AgInZrSe3 (P21/m)

This crystal was built from AgInZrTe3 (P21/m) by replacing Te by Se.

Method
We optimised the atoms and lattice with plane-wave r2SCAN in our DFT code, keeping the symmetry. We then ran the hybrid HSE06 (VASP) on the result. For comparison we relaxed it with PBEsol (our DFT code) and the machine-learned potential PET-MAD-S 1.6.

Computing times, on virtual CPUs of a shared AMD EPYC server
Method | k-points | One run
r2SCAN (our DFT code) | 3×6×3 | 74 s on 1 CPU
PBEsol (our DFT code) | 3×6×3 | 43 s on 1 CPU
mBJ (VASP) | 3×6×3 | not given
MGGAC (VASP) | 3×6×3 | not given
HSE06 (VASP) | 2×3×2 | not given
HSE12 (VASP) | 2×3×2 | not given
PET-MAD-S 1.6 | n/a | under 1 s on 1 CPU
One run is the wall time to compute the 12-atom cell from scratch, at fixed geometry with those k-points, plus any analysis of its bands, orbitals and charges, which differs between methods.

Structure
The crystal is monoclinic (P21/m). Its primitive cell in fractional coordinates:
a, b, c = 8.604, 3.943, 9.495 Å; α, β, γ = 90°, 107.31°, 90°
Zr 0.6855 0.75 0.66
Zr 0.3145 0.25 0.34
Ag 0.0715 0.75 0.1061
Ag 0.9285 0.25 0.8939
In 0.2283 0.75 0.7641
In 0.7717 0.25 0.2359
Se 0.1191 0.75 0.3888
Se 0.8809 0.25 0.6112
Se 0.5425 0.75 0.3549
Se 0.4575 0.25 0.6451
Se 0.7409 0.75 0.9502
Se 0.2591 0.25 0.0498

Properties
Property | r2SCAN | HSE06 | PBEsol | PET-MAD-S 1.6
Band gap (eV) | 0.63 | 0.99 | 0.16 | n/a
Formation energy (eV/atom) | −0.905 | n/a | −0.764 | −0.909
Volume per atom (Å³) | 25.63 | n/a | 24.04 | 25.45
Bulk modulus (GPa) | n/a | n/a | 37 | 32
Harmonic-mean hole mass (m_e) | 0.40 | n/a | n/a | n/a
Shear modulus (GPa) | n/a | n/a | 21 | 13

In r2SCAN the valence edge is mainly Se p and In s; the conduction edge is mainly Zr d.

Stability
At 0 K, r2SCAN finds no imaginary vibration at the zone centre.